Relaxed structures: GaAlNP

In GaAlNP, every P atom was replaced by As or Sb. Each began in the structure of GaAlNP, and the atoms and the lattice relaxed within its symmetry.

GaAlNP (Pmm2), relaxed in AM05 (VASP):
{"group": "Pmm2", "cell": {"a": 3.489, "b": 3.531, "c": 4.894}, "sites": [["Al", "1d", 0.5, 0.5, 0.4451], ["Ga", "1a", 0, 0, 0.0447], ["N", "1b", 0, 0.5, 0.2623], ["P", "1c", 0.5, 0, 0.7479]]}

GaAlNAs (Pmm2), relaxed in PBE (our DFT code):
{"group": "Pmm2", "cell": {"a": 3.533, "b": 3.671, "c": 5.104}, "sites": [["Al", "1d", 0.5, 0.5, 0.4374], ["As", "1c", 0.5, 0, 0.7422], ["Ga", "1a", 0, 0, 0.0574], ["N", "1b", 0, 0.5, 0.2629]]}

GaAlNAs (Pmm2), relaxed in AM05 (VASP):
{"group": "Pmm2", "cell": {"a": 3.502, "b": 3.628, "c": 5.047}, "sites": [["Al", "1d", 0.5, 0.5, 0.4357], ["As", "1c", 0.5, 0, 0.7439], ["Ga", "1a", 0, 0, 0.0593], ["N", "1b", 0, 0.5, 0.2612]]}

GaAlNSb (Pmm2), unstable to distortion according to a learned potential, relaxed in PBE (our DFT code):
{"group": "Pmm2", "cell": {"a": 3.172, "b": 4.111, "c": 5.867}, "sites": [["Al", "1d", 0.5, 0.5, 0.4124], ["Ga", "1a", 0, 0, 0.131], ["N", "1b", 0, 0.5, 0.2425], ["Sb", "1c", 0.5, 0, 0.7141]]}

GaAlNSb (Pmm2), unstable to distortion according to a learned potential, relaxed in AM05 (VASP):
{"group": "Pmm2", "cell": {"a": 3.135, "b": 4.059, "c": 5.779}, "sites": [["Al", "1d", 0.5, 0.5, 0.4116], ["Ga", "1a", 0, 0, 0.1338], ["N", "1b", 0, 0.5, 0.238], ["Sb", "1c", 0.5, 0, 0.7166]]}

GaAlNSb (Pmm2), unstable to distortion according to a learned potential, relaxed in r2SCAN (VASP):
{"group": "Pmm2", "cell": {"a": 3.153, "b": 4.069, "c": 5.78}, "sites": [["Al", "1d", 0.5, 0.5, 0.4118], ["Ga", "1a", 0, 0, 0.1299], ["N", "1b", 0, 0.5, 0.2422], ["Sb", "1c", 0.5, 0, 0.7161]]}

GaAlNAs (Pmm2), held on the lattice of GaAlNP, relaxed in PBE (our DFT code):
{"group": "Pmm2", "cell": {"a": 3.511, "b": 3.572, "c": 4.95}, "sites": [["Al", "1d", 0.5, 0.5, 0.4342], ["As", "1c", 0.5, 0, 0.7445], ["Ga", "1a", 0, 0, 0.0576], ["N", "1b", 0, 0.5, 0.2638]]}

GaAlNAs (Pmm2), held on the lattice of GaAlNP, relaxed in AM05 (VASP):
{"group": "Pmm2", "cell": {"a": 3.49, "b": 3.531, "c": 4.893}, "sites": [["Al", "1d", 0.5, 0.5, 0.4313], ["As", "1c", 0.5, 0, 0.7471], ["Ga", "1a", 0, 0, 0.059], ["N", "1b", 0, 0.5, 0.2626]]}
